Crystal record: Hf3ZrMo8 (R3m)

The starting structure is that of HfMo2 (Fd-3m), with 1/4 of the Hf replaced by Zr in one ordered arrangement.

Structure relaxed by PBEsol in a DFT program. Also run on that structure: r2SCAN+SOC. Relaxed separately: the machine-learned potential PET-OMAD-S.

Computing times, on virtual CPUs of a shared Intel Xeon (Granite Rapids) server
Method | k-points | One run
PBEsol | 7×7×7 | 5.3 min on 1 CPU
r2SCAN+SOC | 7×7×7 | 14 min on 4 CPUs
PET-OMAD-S | n/a | under 1 s on 1 CPU
One run is the wall time to compute the 12-atom cell from scratch, at fixed geometry with those k-points, plus any analysis of its bands, orbitals and charges, which differs between methods.

The density of states is a broadened average over interpolated bands, and can be 20% or more from the value at the Fermi level itself. The k-mesh alone can make changes of about 3% in the density of states, so its trend here is hardly resolved.

Trigonal, R3m (No. 160, hexagonal axes), with a = 5.307 Å, c = 25.991 Å
Zr 3a (0, 0, 0.1251)
Mo 9b (0.3337, 0.1668, 0.2294), 3a (0, 0, 0.3126), 9b (0.5002, 0.0003, 0.0623), 3a (0, 0, 0.8124)
Hf 3a (0, 0, 0.9998), 3a (0, 0, 0.6250), 3a (0, 0, 0.5002)

Property | Method and value
Formation energy (eV/atom) | PBEsol gives −0.153, PET-OMAD-S gives −0.151
Volume per atom (Å³) | PBEsol gives 17.61, PET-OMAD-S gives 17.61
Bulk modulus (GPa) | PET-OMAD-S gives 181
Density of states within 0.4 eV of E_F (states/eV per atom) | PBEsol gives 0.59, r2SCAN+SOC gives 0.54
Highest phonon at Γ (cm⁻¹) | PBEsol gives 341, PET-OMAD-S gives 327

It has no band gap in PBEsol, and the states at the Fermi level are mainly Mo d.

At 0 K, PBEsol finds no imaginary vibration at the zone centre.